Relaxed structures: Sr4GaBi

Films of Sr4GaBi were cut with (001), (010), (100) or (110) faces. Each has the bulk's composition, and bare surfaces. Indices refer to the conventional cell of the ordered crystal (C2/c). The in-plane lattice was held at the bulk's, and all atoms relaxed.

Sr4GaBi (C2/c), relaxed in PBEsol:
{"group": "C2/c", "cell": {"a": 10.263, "b": 14.718, "c": 7.211, "beta": 121.42}, "sites": [["Bi", "4e", 0, 0.3636, 0.25], ["Ga", "4e", 0, 0.0009, 0.75], ["Sr", "8f", 0.1174, 0.1738, 0.5874], ["Sr", "8f", 0.2072, 0.4389, 0.7831]]}

The (001) surface of Sr4GaBi (C2/c), 12.3 Å film, relaxed in r2SCAN:
24
Lattice="9.1062 0.0237 0 -3.1257 8.553 0 0 0 24.2327" pbc="T T F"
Sr 7.538 2.844 6.724
Sr -2.264 8.157 6.879
Sr 3.855 5.063 7.466
Ga 1.487 2.781 7.617
Bi 3.737 8.342 8.055
Sr 0.37 5.516 8.849
Sr 4.042 1.374 9.013
Sr 0.203 1.483 10.264
Ga 2.681 3.964 10.381
Sr 5.898 4.695 11.176
Sr 2.986 7.297 11.239
Bi -0.584 7.584 11.337
Bi 7.155 1.839 12.896
Sr 3.585 2.127 12.994
Sr 0.673 4.728 13.057
Ga 3.89 5.46 13.851
Sr -2.738 7.916 13.969
Sr 2.529 8.049 15.22
Sr 6.201 3.908 15.384
Bi 2.834 1.082 16.178
Ga 5.084 6.642 16.615
Sr 2.716 4.36 16.766
Sr -0.271 1.242 17.354
Sr -0.967 6.579 17.509

The (001) surface of Sr4GaBi (C2/c), 12.3 Å film, relaxed in PBEsol:
24
Lattice="8.9714 0.0001 0 -3.1013 8.4183 0 0 0 24.2327" pbc="T T F"
Sr 7.471 2.76 6.8
Sr -2.143 8.045 6.946
Sr 3.875 4.949 7.501
Ga 1.534 2.747 7.715
Bi 3.735 8.159 8.126
Sr 0.389 5.473 8.866
Sr 4.077 1.352 9.103
Sr 0.193 1.452 10.289
Ga 2.628 3.896 10.381
Sr 5.854 4.64 11.161
Sr 2.938 7.139 11.264
Bi -0.563 7.475 11.37
Bi 7.013 1.774 12.863
Sr 3.512 2.11 12.969
Sr 0.596 4.609 13.072
Ga 3.822 5.354 13.852
Sr -2.715 7.798 13.944
Sr 2.373 7.898 15.129
Sr 6.061 3.776 15.367
Bi 2.715 1.091 16.106
Ga 4.916 6.503 16.518
Sr 2.575 4.301 16.732
Sr -0.379 1.204 17.286
Sr -1.021 6.489 17.433

The (010) surface of Sr4GaBi (C2/c), 14.7 Å film, relaxed in r2SCAN:
24
Lattice="8.9871 0.0311 0 -1.4805 7.2485 0 0 0 25.476" pbc="T T F"
Sr 4.935 3.954 6.536
Sr 1.831 6.95 6.536
Bi -1.11 5.436 7.191
Sr 7.01 0.462 8.101
Sr 1.237 3.194 8.101
Ga 4.123 1.828 8.883
Ga 3.383 5.452 9.028
Sr 6.303 4.148 9.987
Sr 0.464 6.756 9.987
Bi -0.37 1.812 11.06
Sr 5.51 0.214 11.569
Sr 2.737 3.441 11.569
Sr 1.016 0.199 13.907
Sr 7.231 3.457 13.907
Bi 4.123 1.828 14.416
Sr 1.809 4.133 15.489
Sr 4.957 6.771 15.489
Ga -1.11 5.436 16.448
Ga -0.37 1.812 16.593
Sr 2.517 0.446 17.375
Sr 5.73 3.209 17.375
Bi 3.383 5.452 18.285
Sr 0.442 3.938 18.94
Sr 6.325 6.966 18.94

The (010) surface of Sr4GaBi (C2/c), 14.7 Å film, relaxed in PBEsol:
24
Lattice="8.954 0 0 -1.4994 7.0537 0 0 0 25.476" pbc="T T F"
Sr 4.891 3.834 6.593
Sr 1.814 6.746 6.593
Bi -1.125 5.29 7.241
Sr 6.987 0.481 8.129
Sr 1.217 3.046 8.129
Ga 4.102 1.763 8.952
Ga 3.352 5.29 9.05
Sr 6.258 4.063 10.039
Sr 0.447 6.517 10.039
Bi -0.375 1.763 11.059
Sr 5.481 0.208 11.584
Sr 2.723 3.319 11.584
Sr 1.005 0.208 13.892
Sr 7.2 3.319 13.892
Bi 4.102 1.763 14.417
Sr 1.781 4.063 15.437
Sr 4.924 6.517 15.437
Ga -1.125 5.29 16.426
Ga -0.375 1.763 16.524
Sr 2.51 0.481 17.347
Sr 5.694 3.046 17.347
Bi 3.352 5.29 18.235
Sr 0.414 3.834 18.883
Sr 6.291 6.746 18.883
